Relaxed structures: Fe2PtNi

A uniaxial stress strained Fe2PtNi along [001]. Positive strain is tensile. Indices refer to the conventional cell of the ordered crystal (Cmmm). On the tetragonal axes of the simpler crystal in which Ni and Pt aren't told apart, [001] is of the type <100>. The atoms and the rest of the lattice relaxed, so that the only stress is the imposed one.

Fe2PtNi (Cmmm), -1% uniaxial strain along [001], spin-polarized, relaxed in PBE (VASP):
{"group": "Cmmm", "cell": {"a": 5.202, "b": 7.453, "c": 2.62}, "sites": [["Fe", "4e", 0.25, 0.25, 0], ["Ni", "2c", 0, 0.5, 0.5], ["Pt", "2d", 0, 0, 0.5]]}

Fe2PtNi (Cmmm), -2% uniaxial strain along [001], spin-polarized, relaxed in PBE (VASP):
{"group": "Cmmm", "cell": {"a": 5.202, "b": 7.488, "c": 2.594}, "sites": [["Fe", "4e", 0.25, 0.25, 0], ["Ni", "2c", 0, 0.5, 0.5], ["Pt", "2d", 0, 0, 0.5]]}

Fe2PtNi (Cmmm), -3% uniaxial strain along [001], spin-polarized, relaxed in PBE (VASP):
{"group": "Cmmm", "cell": {"a": 5.203, "b": 7.522, "c": 2.567}, "sites": [["Fe", "4e", 0.25, 0.25, 0], ["Ni", "2c", 0, 0.5, 0.5], ["Pt", "2d", 0, 0, 0.5]]}

Fe2PtNi (Cmmm), -3% uniaxial strain along [001], other dimensions held, spin-polarized, relaxed in PBE (VASP):
{"group": "Cmmm", "cell": {"a": 5.202, "b": 7.417, "c": 2.567}, "sites": [["Fe", "4e", 0.25, 0.25, 0], ["Ni", "2c", 0, 0.5, 0.5], ["Pt", "2d", 0, 0, 0.5]]}
